Computed properties of Ag4PbSiS6 (Cm)

This crystal was built from Ag2GeS3 (Cmc21) by replacing Ge by Pb, then replacing 50% of the Pb by Si in an ordered pattern.

Structure relaxed by r2SCAN in our DFT code. Relaxed separately: the hybrid HSE06 (our DFT code) and PBEsol (our DFT code).

Computing times, on virtual CPUs of a shared AMD EPYC server
Method | k-points | One run
r2SCAN (our DFT code) | 4×4×4 | 82 s on 1 CPU
PBEsol (our DFT code) | 4×4×4 | 70 s on 1 CPU
MS1 (VASP) | 4×4×4 | not given
mBJ (VASP) | 4×4×4 | not given
MN15 (VASP) | 3×3×2 | not given
HSE06 (our DFT code) | 3×3×3 | 98 s on 2 CPUs
One run is the wall time to compute the 12-atom cell from scratch, at fixed geometry with those k-points, plus any analysis of its bands, orbitals and charges, which differs between methods. Semilocal runs correct the energies, forces and stresses of HSE06 (our DFT code) for a coarse k-mesh, and a single run's time leaves them out.

Spin-orbit coupling is left out of the properties listed below, though the crystal holds Pb. The formation energy's elemental references include the S8 molecule. The HSE06 k-mesh is coarse, which can put its gap about 0.1 eV off.

data_Ag4PbSiS6
_symmetry_space_group_name_H-M 'Cm'
_symmetry_Int_Tables_number 8
_cell_length_a 7.024
_cell_length_b 12.072
_cell_length_c 6.63
_cell_angle_alpha 90
_cell_angle_beta 92.05
_cell_angle_gamma 90
loop_
_atom_site_label
_atom_site_fract_x
_atom_site_fract_y
_atom_site_fract_z
S1 0.6754 0 0.8074
S2 0.3663 0 0.3787
S3 0.3002 0.3534 0.3828
S4 0.1738 0.1731 0.8791
Si1 0.6663 0 0.4767
Pb1 0.3426 0 0.975
Ag1 0.3477 0.3433 0.0086
Ag2 0.153 0.1676 0.4977

Property | Method and value
Band gap (eV) | r2SCAN gives 0.16, HSE06 gives 0.90, PBEsol gives 0.00
Formation energy (eV/atom) | r2SCAN gives −0.327, HSE06 gives −0.308, PBEsol gives −0.233
Volume per atom (Å³) | r2SCAN gives 23.41, HSE06 gives 23.71, PBEsol gives 22.53
Bulk modulus (GPa) | PBEsol gives 58
Harmonic-mean electron mass (m_e) | HSE06 gives 0.218

MN15 typically makes a semiconductor's gap 1.1 eV too wide. The hybrid MN15 in the program VASP disagrees on the band gap, giving 2.26 eV. mBJ in the program VASP disagrees on the harmonic-mean electron mass, giving 0.345 m_e. Local-orbital LDA in the program SIESTA has no result, as its relaxation didn't settle in 14 steps.

At 0 K, r2SCAN finds no imaginary vibration at the zone centre.